Computed properties of LiCo2GaSe4 (I-42m)

This crystal was modelled from LiZn2GaO4 (I-42m) by replacing Zn by Co, then replacing O by Se.

How was it computed?
HSE06: hybrid DFT (our DFT code), gave the structure
r2SCAN: meta-GGA DFT (our DFT code), relaxed for itself
PBEsol+U: plane-wave DFT (VASP; U = 3.32 eV on Co d), at the HSE06 geometry

Computing times, on virtual CPUs of a shared AMD EPYC server
Method | k-points | One run
HSE06 (our DFT code) | 4×4×4 | 97 s on 4 CPUs
r2SCAN (our DFT code) | 6×6×6 | 2.8 min on 1 CPU
PBEsol+U (VASP) | 6×6×6 | not given
SCAN+rVV10 (VASP) | 6×6×6 | not given
mBJ (VASP) | 6×6×6 | not given
ωB97X (VASP) | 4×4×4 | not given
PBEsol+DMFT (w2dynamics) | 6×6×6 | not given
One run is the wall time to compute the 8-atom cell from scratch, at fixed geometry with those k-points, plus any analysis of its bands, orbitals and charges, which differs between methods. Semilocal runs correct the energies, forces and stresses of HSE06 (our DFT code) for a coarse k-mesh, and a single run's time leaves them out. DMFT's k-points and times are for primitive cells, which can have fewer atoms, and one run covers its bands and all the iterations of its loop.

Bulk LiCo2GaSe4 was computed with one antiparallel order, which can lower its symmetry. At its relaxed geometry under PBEsol, the parallel order ends about 195 meV per magnetic atom higher, and no other order was tried. That test may not hold for HSE06, which finds much larger moments.

Where are the atoms?
data_LiCo2GaSe4
_symmetry_space_group_name_H-M 'I-42m'
_symmetry_Int_Tables_number 121
_cell_length_a 5.736
_cell_length_b 5.736
_cell_length_c 11.133
_cell_angle_alpha 90
_cell_angle_beta 90
_cell_angle_gamma 90
loop_
_atom_site_label
_atom_site_fract_x
_atom_site_fract_y
_atom_site_fract_z
Li1 0 0 0
Se1 0.2577 0.2577 0.1265
Co1 0 0.5 0.25
Ga1 0 0 0.5

What does the calculation predict?
Property | HSE06 | r2SCAN | PBEsol+U
Band gap (eV) | 3.21 | 1.43 | 1.77
Formation energy (eV/atom) | −0.921 | −0.684 | n/a
Volume per atom (Å³) | 22.90 | 22.19 | n/a
Harmonic-mean electron mass (m_e) | n/a | 1.513 | 1.841

In HSE06 the gap is nearly direct. ωB97X typically makes a semiconductor's gap 4.2 eV too wide. The hybrid ωB97X in the program VASP disagrees on the band gap, giving 7.78 eV. PBEsol in our DFT code disagrees on the band gap, giving 0.20 eV. Dynamical mean-field theory (PBEsol+DMFT in w2dynamics; U = 8.1 eV and J = 0.88 eV on Co d; a static U of 3 eV on Se p) describes the paramagnet at 600 K. Such results depend on U and J, and a gap is typically 0.6 eV off. The paramagnet is an insulator, whose states are 45% Co d just below the gap and 38% just above. It has a gap of about 2.3 eV and unscreened d moments of up to 2.9 μB.

What is known of its stability?
At 0 K, HSE06 finds no imaginary vibration at the zone centre.